Computed properties of Ir4Ga3Al (P4/mmm)

The starting structure is a calculated one from the Alexandria database (agm005990224).

The geometry is from PBEsol (our DFT code, 420 eV cutoff) under symmetry constraints. Values from the hybrid HSE06 (our DFT code), the machine-learned potential PET-OMat-S and r2SCAN (our DFT code) follow a separate relaxation.

Computing times, on virtual CPUs of a shared AMD EPYC server
Method | k-points | One run
PBEsol (our DFT code) | 12×12×3 | 34 s on 1 CPU
r2SCAN (our DFT code) | 12×12×3 | 45 s on 1 CPU
r2SCAN-L (VASP) | 12×12×3 | not given
HSE06 (our DFT code) | 10×10×3 | 32 s on 6 CPUs
PET-OMat-S | n/a | under 1 s on 1 CPU
One run is the wall time to compute the 8-atom cell from scratch, at fixed geometry with those k-points, plus any analysis of its bands, orbitals and charges, which differs between methods.

PBEsol: This metal's shear constants change too much with the k-mesh or smearing to give. HSE06 tends to make a metal's bands too wide and its moments too large, so a GGA is often nearer to measurement. The density of states is a broadened average over interpolated bands, and can be 20% or more from the value at the Fermi level itself.

The crystal is tetragonal (P4/mmm). Its primitive cell in fractional coordinates:
a, b, c = 2.977, 2.977, 12.34 Å; α, β, γ = 90°, 90°, 90°
Al 0.5 0.5 0.5
Ga 0.5 0.5 0
Ga 0.5 0.5 0.2517
Ga 0.5 0.5 0.7483
Ir 0 0 0.1274
Ir 0 0 0.8726
Ir 0 0 0.3781
Ir 0 0 0.6219

Property | PBEsol | HSE06 | PET-OMat-S | r2SCAN
Formation energy (eV/atom) | −0.528 | −0.719 | −0.519 | −0.578
Volume per atom (Å³) | 13.67 | 13.68 | 14.15 | 13.75
Bulk modulus (GPa) | 244 | n/a | 215 | n/a
Density of states at E_F (states/eV per atom) | 0.35 | 0.19 | n/a | 0.34
Highest phonon at Γ (cm⁻¹) | 384 | n/a | 348 | n/a

It has no band gap in PBEsol, and the states at the Fermi level are mainly Ir d. It has none in HSE06 either.

At 0 K, PBEsol in the program VASP finds no imaginary vibration at the zone centre.